Relaxed structures: Lu2SiO5

In Lu2SiO5, one O atom in 20 (site 2 of 5) was replaced by H, S or Se. All runs used one cell of 32 atoms, in which the atoms and the lattice relaxed.

H substituting for O (site 2 of 5) in Lu2SiO5 (P21/c), 1 in 20, spin-polarized, relaxed in HSE06:
32
Lattice="1.3759 0.0422 -6.5345 -0.014 -6.5753 0.0397 -9.1626 -0.0167 -0.3769" pbc="T T T"
O -2.352 -1.323 -6.657
Si -1.393 -2.613 -6.608
O 0.218 -2.258 -6.447
O 0.198 -5.759 -6.15
O -4.921 -2.807 -5.673
Lu -7.828 -0.755 -5.458
O -1.573 -3.655 -5.327
Lu 0.657 -4.029 -4.869
O -5.702 -0.274 -4.777
O -2.281 -6.156 -4.525
O -7.402 -2.494 -4.128
O -4.701 -4.595 -3.486
Lu -5.255 -2.373 -3.543
O -2.978 -1.965 -3.451
Si -5.629 -5.904 -3.377
Lu -2.498 -4.204 -3.365
Si -2.054 -0.647 -3.363
O -0.439 -0.985 -3.117
H -6.981 -5.396 -2.96
O -0.327 -4.16 -2.848
O -5.261 -0.47 -2.326
Lu -8.488 -2.547 -2.185
O -2.29 -6.193 -2.049
O -6.273 -2.908 -1.619
Lu -0.095 -5.829 -1.463
O -2.982 -3.72 -1.271
O -8.075 -0.808 -0.881
O -8.128 -4.246 -0.553
Si -6.512 -3.93 -0.332
Lu -5.972 -0.923 -0.265
O -5.574 -5.238 -0.224
Lu -3.295 -5.674 -0.117

H substituting for O (site 2 of 5) in Lu2SiO5 (P21/c), 1 in 20, spin-polarized, relaxed in PBEsol:
32
Lattice="1.3518 0.0426 -6.4865 -0.0123 -6.5621 0.0403 -9.0762 -0.0144 -0.3895" pbc="T T T"
Si -1.391 -2.602 -6.576
O -2.343 -1.298 -6.618
O 0.233 -2.258 -6.431
O 0.193 -5.757 -6.082
O -4.85 -2.785 -5.634
Lu -7.764 -0.763 -5.423
O -1.559 -3.65 -5.284
Lu 0.651 -4.011 -4.844
O -5.666 -0.283 -4.768
O -2.293 -6.136 -4.506
O -7.329 -2.499 -4.12
O -4.677 -4.563 -3.486
Lu -5.204 -2.354 -3.528
Si -5.616 -5.876 -3.365
O -2.948 -1.984 -3.432
Si -2.032 -0.652 -3.352
Lu -2.483 -4.209 -3.347
O -0.399 -0.973 -3.131
H -6.966 -5.365 -2.872
O -0.321 -4.158 -2.832
O -5.208 -0.467 -2.32
Lu -8.41 -2.543 -2.181
O -2.257 -6.183 -2.023
O -6.217 -2.897 -1.63
Lu -0.081 -5.816 -1.447
O -2.986 -3.726 -1.279
O -7.998 -0.805 -0.893
O -8.076 -4.231 -0.539
Si -6.445 -3.924 -0.332
Lu -5.917 -0.919 -0.275
O -5.513 -5.244 -0.218
Lu -3.265 -5.656 -0.119

H substituting for O (site 2 of 5) in Lu2SiO5 (P21/c), 1 in 20, spin-polarized, relaxed in r2SCAN:
32
Lattice="1.3668 0.0417 -6.4976 -0.0091 -6.5748 0.04 -9.1045 -0.0099 -0.3752" pbc="T T T"
Si -1.379 -2.611 -6.593
O -2.332 -1.316 -6.627
O 0.237 -2.26 -6.458
O 0.195 -5.763 -6.113
O -4.864 -2.798 -5.619
Lu -7.791 -0.747 -5.411
O -1.55 -3.648 -5.305
Lu 0.669 -4.026 -4.85
O -5.672 -0.274 -4.744
O -2.286 -6.15 -4.521
O -7.346 -2.492 -4.103
O -4.686 -4.584 -3.464
Lu -5.215 -2.365 -3.502
Lu -2.484 -4.206 -3.365
O -2.95 -1.97 -3.443
Si -2.035 -0.645 -3.366
Si -5.606 -5.899 -3.346
O -0.41 -0.973 -3.144
H -6.959 -5.412 -2.901
O -0.324 -4.159 -2.831
O -5.211 -0.46 -2.294
Lu -8.442 -2.539 -2.161
O -2.261 -6.198 -2.044
O -6.235 -2.906 -1.601
Lu -0.078 -5.826 -1.453
O -2.988 -3.722 -1.287
O -8.016 -0.796 -0.875
O -8.086 -4.237 -0.517
Si -6.465 -3.923 -0.308
O -5.536 -5.237 -0.203
Lu -5.931 -0.917 -0.24
Lu -3.278 -5.67 -0.137

S substituting for O (site 2 of 5) in Lu2SiO5 (P21/c), 1 in 20, relaxed in HSE06:
32
Lattice="1.493 0.0043 -6.6308 0.0391 -6.5414 0.013 -9.4203 0.054 -0.2766" pbc="T T T"
O -2.357 -1.287 -6.665
Lu -1.839 -5.596 -6.616
Si -1.384 -2.566 -6.576
O 0.205 -2.188 -6.267
O 0.372 -5.695 -6.106
O -4.952 -2.843 -5.778
Lu -7.829 -0.704 -5.524
O -1.622 -3.632 -5.318
Lu 0.58 -3.923 -4.859
O -5.49 -0.376 -4.923
O -2.167 -6.106 -4.456
O -7.554 -2.355 -4.151
Si -5.473 -5.965 -3.571
Lu -5.322 -2.404 -3.641
S -7.508 -5.47 -3.517
O -4.65 -4.59 -3.536
O -3.069 -1.934 -3.416
Lu -2.505 -4.129 -3.282
Si -2.116 -0.635 -3.245
O -0.556 -1.035 -2.888
O -0.393 -4.034 -2.818
O -5.32 -0.494 -2.401
Lu -8.579 -2.44 -2.197
O -2.342 -6.116 -1.968
O -6.353 -2.857 -1.646
Lu -0.101 -5.767 -1.441
O -2.975 -3.639 -1.156
O -8.287 -0.763 -0.793
O -8.255 -4.169 -0.586
Si -6.631 -3.901 -0.37
O -5.656 -5.197 -0.276
Lu -6.084 -0.92 -0.324

S substituting for O (site 2 of 5) in Lu2SiO5 (P21/c), 1 in 20, relaxed in PBEsol:
32
Lattice="1.4602 0.0026 -6.574 0.0388 -6.5232 0.0114 -9.3463 0.0538 -0.3043" pbc="T T T"
Lu -1.857 -5.569 -6.57
O -2.357 -1.265 -6.617
Si -1.379 -2.549 -6.54
O 0.228 -2.185 -6.256
O 0.335 -5.697 -6.045
O -4.913 -2.832 -5.738
Lu -7.778 -0.694 -5.492
O -1.605 -3.619 -5.272
O -5.467 -0.384 -4.916
Lu 0.588 -3.913 -4.839
O -2.197 -6.077 -4.442
O -7.504 -2.348 -4.139
Si -5.438 -5.945 -3.559
Lu -5.293 -2.397 -3.626
S -7.47 -5.446 -3.498
O -4.621 -4.557 -3.526
O -3.063 -1.95 -3.408
Lu -2.49 -4.122 -3.271
Si -2.116 -0.639 -3.235
O -0.54 -1.029 -2.891
O -0.393 -4.028 -2.796
O -5.26 -0.505 -2.389
Lu -8.533 -2.435 -2.197
O -2.332 -6.099 -1.948
O -6.324 -2.855 -1.665
Lu -0.117 -5.757 -1.427
O -2.97 -3.636 -1.172
O -8.217 -0.748 -0.819
O -8.234 -4.155 -0.564
Si -6.592 -3.902 -0.378
O -5.61 -5.202 -0.293
Lu -6.036 -0.929 -0.344

S substituting for O (site 2 of 5) in Lu2SiO5 (P21/c), 1 in 20, relaxed in r2SCAN:
32
Lattice="1.4745 0.0016 -6.5823 0.0406 -6.5439 0.0107 -9.3716 0.0564 -0.2899" pbc="T T T"
Lu -1.853 -5.594 -6.591
Si -1.373 -2.564 -6.556
O -2.346 -1.285 -6.626
O 0.229 -2.197 -6.281
O 0.344 -5.713 -6.06
O -4.919 -2.848 -5.722
Lu -7.801 -0.697 -5.485
O -1.597 -3.624 -5.29
Lu 0.604 -3.926 -4.851
O -5.467 -0.381 -4.892
O -2.19 -6.102 -4.452
O -7.518 -2.35 -4.128
Lu -5.299 -2.408 -3.603
Si -5.442 -5.969 -3.544
S -7.47 -5.461 -3.492
O -4.627 -4.588 -3.51
O -3.059 -1.94 -3.412
Lu -2.492 -4.129 -3.286
Si -2.112 -0.636 -3.246
O -0.543 -1.03 -2.91
O -0.393 -4.038 -2.798
O -5.278 -0.497 -2.372
Lu -8.561 -2.437 -2.182
O -2.329 -6.126 -1.963
O -6.343 -2.868 -1.637
Lu -0.109 -5.773 -1.433
O -2.98 -3.64 -1.178
O -8.24 -0.75 -0.799
O -8.246 -4.166 -0.537
Si -6.61 -3.908 -0.354
O -5.635 -5.204 -0.276
Lu -6.049 -0.927 -0.316

Se substituting for O (site 2 of 5) in Lu2SiO5 (P21/c), 1 in 20, relaxed in HSE06:
32
Lattice="1.5128 -0.0008 -6.6633 0.0507 -6.5265 0.0104 -9.5071 0.0696 -0.2695" pbc="T T T"
O -2.392 -1.279 -6.683
Lu -1.851 -5.583 -6.635
Si -1.409 -2.55 -6.595
O 0.175 -2.16 -6.269
O 0.373 -5.676 -6.133
O -4.998 -2.842 -5.822
Lu -7.89 -0.697 -5.572
O -1.647 -3.621 -5.339
Lu 0.552 -3.9 -4.888
O -5.479 -0.391 -4.949
O -2.154 -6.088 -4.459
O -7.624 -2.325 -4.189
Lu -5.362 -2.415 -3.68
Si -5.413 -5.975 -3.599
O -4.623 -4.581 -3.568
Se -7.546 -5.428 -3.482
O -3.092 -1.928 -3.432
Lu -2.504 -4.1 -3.277
Si -2.137 -0.631 -3.241
O -0.588 -1.041 -2.853
O -0.394 -4.017 -2.825
O -5.298 -0.514 -2.42
Lu -8.637 -2.412 -2.226
O -2.365 -6.094 -1.967
O -6.411 -2.836 -1.663
Lu -0.133 -5.75 -1.426
O -2.997 -3.619 -1.144
O -8.367 -0.751 -0.79
O -8.329 -4.138 -0.601
Si -6.701 -3.887 -0.389
O -5.717 -5.18 -0.3
Lu -6.139 -0.915 -0.344

Se substituting for O (site 2 of 5) in Lu2SiO5 (P21/c), 1 in 20, relaxed in PBEsol:
32
Lattice="1.482 -0.0034 -6.6098 0.0516 -6.5056 0.0082 -9.4332 0.0711 -0.2946" pbc="T T T"
Lu -1.867 -5.553 -6.59
Si -1.402 -2.531 -6.559
O -2.392 -1.256 -6.637
O 0.198 -2.151 -6.254
O 0.341 -5.675 -6.074
O -4.961 -2.83 -5.785
Lu -7.829 -0.683 -5.542
O -1.631 -3.607 -5.295
Lu 0.561 -3.887 -4.87
O -5.459 -0.399 -4.946
O -2.178 -6.056 -4.445
O -7.572 -2.313 -4.175
Lu -5.333 -2.41 -3.666
Si -5.378 -5.954 -3.59
O -4.592 -4.548 -3.56
Se -7.504 -5.395 -3.462
O -3.089 -1.943 -3.427
Lu -2.488 -4.091 -3.267
Si -2.14 -0.635 -3.23
O -0.393 -4.011 -2.806
O -0.576 -1.038 -2.848
O -5.242 -0.527 -2.409
Lu -8.586 -2.406 -2.227
O -2.359 -6.073 -1.947
O -6.376 -2.832 -1.682
Lu -0.15 -5.74 -1.414
O -2.985 -3.611 -1.159
O -8.295 -0.735 -0.816
O -8.305 -4.123 -0.583
Si -6.659 -3.887 -0.398
Lu -6.091 -0.923 -0.365
O -5.664 -5.182 -0.314

Se substituting for O (site 2 of 5) in Lu2SiO5 (P21/c), 1 in 20, relaxed in r2SCAN:
32
Lattice="1.4948 -0.0045 -6.6204 0.0529 -6.5262 0.0073 -9.4613 0.0731 -0.283" pbc="T T T"
Lu -1.865 -5.578 -6.611
Si -1.401 -2.547 -6.576
O -2.385 -1.276 -6.648
O 0.194 -2.165 -6.277
O 0.349 -5.689 -6.093
O -4.971 -2.846 -5.775
Lu -7.859 -0.689 -5.542
O -1.628 -3.613 -5.314
Lu 0.571 -3.9 -4.882
O -5.457 -0.395 -4.926
O -2.17 -6.083 -4.455
O -7.59 -2.317 -4.169
Si -5.386 -5.976 -3.579
Lu -5.34 -2.419 -3.649
Se -7.511 -5.416 -3.468
O -4.602 -4.578 -3.547
O -3.086 -1.934 -3.43
Lu -2.492 -4.098 -3.28
Si -2.136 -0.633 -3.24
O -0.58 -1.04 -2.866
O -0.396 -4.019 -2.808
O -5.263 -0.516 -2.396
Lu -8.614 -2.409 -2.216
O -2.357 -6.1 -1.963
O -6.394 -2.844 -1.658
Lu -0.14 -5.754 -1.421
O -2.998 -3.616 -1.164
O -8.321 -0.74 -0.799
O -8.316 -4.134 -0.564
Si -6.677 -3.892 -0.378
O -5.691 -5.184 -0.3
Lu -6.106 -0.921 -0.341
